Relaxed structures: SnGeSi2O8

The amount of Al in SnGeSi2O8 was varied, by putting it in place of one Si atom (site 1 of 2) in cells of 48 and 24 atoms. In each cell the atoms and the lattice relaxed.

Al substituting for Si (site 1 of 2) in SnGeSi2O8 (Pm), 12.5% Al, relaxed in r2SCAN (VASP):
48
Lattice="-5.7469 -0.005 -4.3719 5.7469 -0.005 -4.3719 0 -8.8802 -0.0102" pbc="T T T"
O 0.004 -2.327 -7.471
O -0.098 -7.127 -7.368
Si -1.436 -7.93 -6.562
Al 1.437 -7.943 -6.562
Ge -1.44 -3.174 -6.566
Ge 1.437 -3.17 -6.559
O -2.881 -8.739 -5.706
O -0.088 -8.743 -5.667
O 2.961 -8.743 -5.667
O -2.872 -4.04 -5.738
O -0.002 -4.015 -5.729
O 2.876 -4.015 -5.729
O -4.31 -6.622 -5.356
O -1.442 -6.594 -5.38
O 4.316 -6.594 -5.38
O 1.437 -6.539 -5.359
O -4.31 -1.895 -5.197
O -1.46 -1.882 -5.159
O 4.333 -1.882 -5.159
O 1.437 -1.839 -5.177
Sn -2.87 -5.622 -4.375
Sn -0.001 -5.613 -4.38
Sn 2.874 -5.613 -4.38
Sn 5.743 -5.622 -4.375
Si -5.727 -1.069 -4.379
Si -2.894 -1.069 -4.379
Si -0.021 -1.049 -4.375
Si 2.895 -1.049 -4.375
O -4.31 -0.3 -3.58
O -1.443 -0.277 -3.504
O 1.437 -0.253 -3.522
O 4.317 -0.277 -3.504
O -4.31 -4.624 -3.429
O -1.433 -4.595 -3.445
O 1.437 -4.6 -3.429
O 4.307 -4.595 -3.445
O -2.878 -2.322 -3.099
O -0.001 -2.315 -3.107
O 2.874 -2.315 -3.107
O -2.775 -7.122 -2.996
O 0.012 -7.142 -2.968
O 2.861 -7.142 -2.968
Si -1.438 -7.925 -2.19
Si 1.437 -7.927 -2.194
Ge -1.433 -3.169 -2.194
Ge 1.437 -3.179 -2.203
O -0.001 -4.035 -1.366
O 0.008 -8.734 -1.334

Al substituting for Si (site 1 of 2) in SnGeSi2O8 (Pm), 12.5% Al, relaxed in PBEsol (VASP):
48
Lattice="-5.7623 -0.0054 -4.3815 5.7623 -0.0054 -4.3815 0 -8.9072 -0.0111" pbc="T T T"
Sn -0.004 -5.647 -8.765
O 0.004 -2.336 -7.487
O -0.097 -7.154 -7.385
Si -1.441 -7.957 -6.577
Al 1.441 -7.97 -6.577
Ge -1.444 -3.182 -6.579
Ge 1.441 -3.178 -6.571
O -2.88 -4.05 -5.752
O -2.889 -8.764 -5.721
O -0.088 -8.767 -5.681
O 2.969 -8.767 -5.681
O -0.002 -4.024 -5.742
O 2.883 -4.024 -5.742
O -4.322 -6.639 -5.371
O -1.446 -6.61 -5.395
O 1.441 -6.556 -5.373
O 4.327 -6.61 -5.395
O -4.322 -1.899 -5.208
O -1.464 -1.886 -5.169
O 4.345 -1.886 -5.169
O 1.441 -1.84 -5.188
Sn -2.877 -5.641 -4.383
Sn -0.001 -5.631 -4.39
Sn 2.882 -5.631 -4.39
Si -5.742 -1.072 -4.388
Si -2.901 -1.072 -4.388
Si -0.022 -1.051 -4.384
Si 2.903 -1.051 -4.384
O -4.322 -0.303 -3.588
O -1.437 -4.612 -3.454
O 4.318 -4.612 -3.454
O -1.448 -0.282 -3.512
O 1.441 -0.256 -3.531
O 4.33 -0.282 -3.512
O -4.322 -4.64 -3.438
O 1.441 -4.617 -3.438
O -2.885 -2.33 -3.105
O -0.001 -2.323 -3.113
O 2.882 -2.323 -3.113
O 0.012 -7.169 -2.976
O 2.87 -7.169 -2.976
O -2.784 -7.149 -3.003
Si -1.44 -7.952 -2.196
Si 1.441 -7.953 -2.2
Ge -1.437 -3.177 -2.198
Ge 1.441 -3.189 -2.207
O -0.001 -4.044 -1.37
O 0.008 -8.759 -1.339

Al substituting for Si (site 1 of 2) in SnGeSi2O8 (Pm), 25% Al, spin-polarized, relaxed in r2SCAN (VASP):
24
Lattice="-2.887 -0.0142 -4.3837 2.887 -0.0142 -4.3837 0 -8.9007 -0.029" pbc="T T T"
O 0 -2.345 -7.507
O -0.089 -7.158 -7.384
Si -1.444 -7.96 -6.584
Al 1.444 -7.975 -6.59
O 0.003 -4.048 -5.765
O -0.073 -8.788 -5.709
O -1.444 -6.638 -5.356
O 1.444 -6.544 -5.411
O -1.444 -1.937 -5.197
O 1.444 -1.868 -5.201
Sn 0.009 -5.634 -4.391
Sn 2.878 -5.634 -4.391
Si -2.862 -1.074 -4.398
Si -0.025 -1.074 -4.398
O -1.444 -0.327 -3.563
O -1.444 -4.626 -3.461
O 1.444 -4.585 -3.463
O 1.444 -0.279 -3.538
O 0 -2.33 -3.123
O 0.089 -7.144 -3.001
Ge -1.444 -3.183 -2.206
Ge 1.444 -3.191 -2.215
O -0.003 -4.034 -1.381
O 0.073 -8.773 -1.325

Al substituting for Si (site 1 of 2) in SnGeSi2O8 (Pm), 25% Al, spin-polarized, relaxed in PBEsol (VASP):
24
Lattice="-2.895 -0.0144 -4.3936 2.895 -0.0144 -4.3936 0 -8.9256 -0.0294" pbc="T T T"
O -0.001 -2.352 -7.523
O -0.088 -7.182 -7.4
Si -1.447 -7.985 -6.6
Al 1.447 -8 -6.605
O 0.003 -4.058 -5.779
O -0.074 -8.811 -5.724
O -1.447 -6.656 -5.367
O 1.447 -6.557 -5.427
O -1.447 -1.942 -5.206
O 1.447 -1.87 -5.211
Sn 0.01 -5.653 -4.398
Sn 2.885 -5.653 -4.398
Si -2.871 -1.076 -4.407
Si -0.024 -1.076 -4.407
O -1.447 -0.33 -3.571
O -1.447 -4.639 -3.472
O 1.447 -4.597 -3.473
O 1.447 -0.281 -3.548
O 0.001 -2.337 -3.129
O 0.088 -7.167 -3.006
Ge -1.447 -3.19 -2.21
Ge 1.447 -3.2 -2.22
O -0.003 -4.043 -1.386
O 0.074 -8.796 -1.33
